Mn3Ge2 (R-3m)

The starting structure is a calculated one from the Open Quantum Materials Database.

The geometry is from r2SCAN (VASP, 500 eV cutoff) under symmetry constraints. Values from PBEsol (Quantum ESPRESSO) and the machine-learned potential PET-OMat-S follow a separate relaxation.

Computing times, on virtual CPUs of a shared Intel Xeon server
Method | k-points | One run
r2SCAN (VASP) | 8×8×8 | not given
r2SCAN (GPAW) | 8×8×8 | 12 min on 8 CPUs
PBEsol (Quantum ESPRESSO) | 8×8×8 | not given
SCAN+rVV10 (VASP) | 8×8×8 | not given
PET-OMat-S | n/a | under 1 s on 1 CPU
PBEsol+DMFT (w2dynamics) | 8×8×8 | not given
One run is the wall time to compute the 10-atom cell from scratch, at fixed geometry with those k-points, plus any analysis of its bands, orbitals and charges, which differs between methods. DMFT's k-points and times are for primitive cells, which can have fewer atoms, and one run covers its bands and all the iterations of its loop.

r2SCAN tends to overstate a metal's moments. The formation energy's elemental references include antiferromagnetic fcc Mn. The spins were started parallel, and another order may lie lower.

The crystal is trigonal (R-3m). Its primitive cell in JSON:
{"lattice_angstrom": [[-5.1739, 0.0, 0.0], [2.5869, -4.4807, 0.0], [2.5869, 1.4936, 6.3937]], "species": ["Mn", "Mn", "Mn", "Mn", "Mn", "Mn", "Ge", "Ge", "Ge", "Ge"], "fractional": [[0.7105, 0.6054, 0.3159], [0.2895, 0.3946, 0.6841], [0.7105, 0.1051, 0.3159], [0.2895, 0.8949, 0.6841], [0.2109, 0.6054, 0.3159], [0.7891, 0.3946, 0.6841], [0.2336, 0.1168, 0.3503], [0.7664, 0.8832, 0.6497], [0.6638, 0.3319, 0.9957], [0.3362, 0.6681, 0.0043]]}

At 0 K, PET-OMat-S finds no imaginary vibration in a supercell of 80 atoms.

Property | Method and value
Formation energy (eV/atom) | r2SCAN gives −0.080, PBEsol gives −0.139, PET-OMat-S gives −0.143
Spin moment per atom (μB) | r2SCAN gives 1.59, PBEsol gives 0.61
Volume per atom (Å³) | r2SCAN gives 14.82, PBEsol gives 12.96, PET-OMat-S gives 13.76
Bulk modulus (GPa) | PET-OMat-S gives 102

It has no band gap in r2SCAN, and the states at the Fermi level are mainly Mn d. Dynamical mean-field theory (PBEsol+DMFT in w2dynamics; U = 6 eV and J = 0.76 eV on Mn d) describes the paramagnet at 600 K. Such results depend on U and J. The paramagnet is a bad metal, in which d electrons of Mn scatter too strongly to form quasiparticles, so it has no mass enhancement. It has unscreened d moments of up to 2.3 μB.